Relaxed structures: Cr2Ti3NbN6

One point defect at a time was put into Cr2Ti3NbN6: Ti vacancy (site 3 of 3); O interstitial. The perfect cell has 48 atoms. Its lattice was held, and the atoms relaxed.

A neutral Ti vacancy (site 3 of 3) in Cr2Ti3NbN6 (P3m1), 48-atom cell, spin-polarized, relaxed in r2SCAN:
{"group": "P3m1", "cell": {"a": 6.003, "c": 14.646}, "sites": [["Cr", "1b", "1/3", "2/3", 0.3268], ["Cr", "1b", "1/3", "2/3", 0.8375], ["Cr", "3d", 0.3279, 0.164, 0.3219], ["Cr", "3d", 0.3329, 0.1665, 0.8363], ["N", "1a", 0, 0, 0.4108], ["N", "1a", 0, 0, 0.9164], ["N", "1b", "1/3", "2/3", 0.0829], ["N", "1b", "1/3", "2/3", 0.5981], ["N", "1c", "2/3", "1/3", 0.2477], ["N", "1c", "2/3", "1/3", 0.7551], ["N", "3d", 0.0018, 0.5009, 0.9153], ["N", "3d", 0.1662, 0.3324, 0.7565], ["N", "3d", 0.1736, 0.3472, 0.2507], ["N", "3d", 0.3282, 0.1641, 0.5908], ["N", "3d", 0.3467, 0.1734, 0.0786], ["N", "3d", 0.5036, 0.0072, 0.4075], ["Nb", "1c", "2/3", "1/3", 0.5027], ["Nb", "3d", 0.1764, 0.3529, 0.5003], ["Ti", "1a", 0, 0, 0.6712], ["Ti", "1c", "2/3", "1/3", 0.9927], ["Ti", "3d", 0.002, 0.501, 0.6703], ["Ti", "3d", 0.0028, 0.5014, 0.1644], ["Ti", "3d", 0.1632, 0.3265, 0.0044]]}

A neutral Ti vacancy (site 3 of 3) in Cr2Ti3NbN6 (P3m1), 48-atom cell, spin-polarized, relaxed in PBEsol:
{"group": "P3m1", "cell": {"a": 5.969, "c": 14.315}, "sites": [["Cr", "1b", "1/3", "2/3", 0.3317], ["Cr", "1b", "1/3", "2/3", 0.8379], ["Cr", "3d", 0.3283, 0.1642, 0.3191], ["Cr", "3d", 0.333, 0.1665, 0.8385], ["N", "1a", 0, 0, 0.4074], ["N", "1a", 0, 0, 0.9146], ["N", "1b", "1/3", "2/3", 0.082], ["N", "1b", "1/3", "2/3", 0.5947], ["N", "1c", "2/3", "1/3", 0.2502], ["N", "1c", "2/3", "1/3", 0.7578], ["N", "3d", 0.0038, 0.5019, 0.9137], ["N", "3d", 0.1664, 0.3328, 0.758], ["N", "3d", 0.1726, 0.3451, 0.2521], ["N", "3d", 0.3305, 0.1653, 0.5915], ["N", "3d", 0.3449, 0.1724, 0.0786], ["N", "3d", 0.5039, 0.0079, 0.4061], ["Nb", "1c", "2/3", "1/3", 0.4997], ["Nb", "3d", 0.171, 0.342, 0.4985], ["Ti", "1a", 0, 0, 0.6756], ["Ti", "1c", "2/3", "1/3", 0.9911], ["Ti", "3d", 0.0006, 0.5003, 0.6739], ["Ti", "3d", 0.1631, 0.3262, 0.0002], ["Ti", "3d", 0.5, 0, 0.1665]]}

A neutral O interstitial in Cr2Ti3NbN6 (P3m1), 48-atom cell, spin-polarized, relaxed in r2SCAN:
{"group": "P3m1", "cell": {"a": 6.003, "c": 14.646}, "sites": [["Cr", "1b", "1/3", "2/3", 0.3221], ["Cr", "1b", "1/3", "2/3", 0.8374], ["Cr", "3d", 0.3324, 0.1662, 0.3224], ["Cr", "3d", 0.3336, 0.1668, 0.8385], ["N", "1a", 0, 0, 0.3939], ["N", "1a", 0, 0, 0.9172], ["N", "1b", "1/3", "2/3", 0.0806], ["N", "1b", "1/3", "2/3", 0.597], ["N", "1c", "2/3", "1/3", 0.2441], ["N", "1c", "2/3", "1/3", 0.7632], ["N", "3d", 0.0017, 0.5008, 0.9165], ["N", "3d", 0.0029, 0.5015, 0.4024], ["N", "3d", 0.1642, 0.3284, 0.7606], ["N", "3d", 0.1669, 0.3339, 0.245], ["N", "3d", 0.3333, 0.1667, 0.0804], ["N", "3d", 0.3777, 0.1888, 0.6043], ["Nb", "1c", "2/3", "1/3", 0.502], ["Nb", "3d", 0.175, 0.3501, 0.4938], ["O", "1a", 0, 0, 0.5495], ["Ti", "1a", 0, 0, 0.1604], ["Ti", "1a", 0, 0, 0.6792], ["Ti", "1c", "2/3", "1/3", 0], ["Ti", "3d", 0.0007, 0.5004, 0.6749], ["Ti", "3d", 0.1665, 0.333, 0.0002], ["Ti", "3d", 0.5006, 0.0012, 0.1605]]}

A neutral O interstitial in Cr2Ti3NbN6 (P3m1), 48-atom cell, spin-polarized, relaxed in PBEsol:
{"group": "P3m1", "cell": {"a": 5.969, "c": 14.315}, "sites": [["Cr", "1b", "1/3", "2/3", 0.3201], ["Cr", "1b", "1/3", "2/3", 0.8382], ["Cr", "3d", 0.334, 0.167, 0.8393], ["Cr", "3d", 0.3357, 0.1678, 0.3206], ["N", "1a", 0, 0, 0.3937], ["N", "1a", 0, 0, 0.9153], ["N", "1b", "1/3", "2/3", 0.0807], ["N", "1b", "1/3", "2/3", 0.5886], ["N", "1c", "2/3", "1/3", 0.2474], ["N", "1c", "2/3", "1/3", 0.7633], ["N", "3d", 0.0008, 0.5004, 0.9144], ["N", "3d", 0.0066, 0.5033, 0.4035], ["N", "3d", 0.1658, 0.3315, 0.7612], ["N", "3d", 0.1666, 0.3332, 0.2484], ["N", "3d", 0.3333, 0.1667, 0.0805], ["N", "3d", 0.3804, 0.1902, 0.5991], ["Nb", "1c", "2/3", "1/3", 0.4962], ["Nb", "3d", 0.1681, 0.3363, 0.4936], ["O", "1a", 0, 0, 0.5539], ["Ti", "1a", 0, 0, 0.1659], ["Ti", "1a", 0, 0, 0.687], ["Ti", "1c", "2/3", "1/3", 0.9951], ["Ti", "3d", 0.1666, 0.3333, 0.9956], ["Ti", "3d", 0.5007, 0.0013, 0.1655], ["Ti", "3d", 0.5017, 0.0034, 0.6784]]}
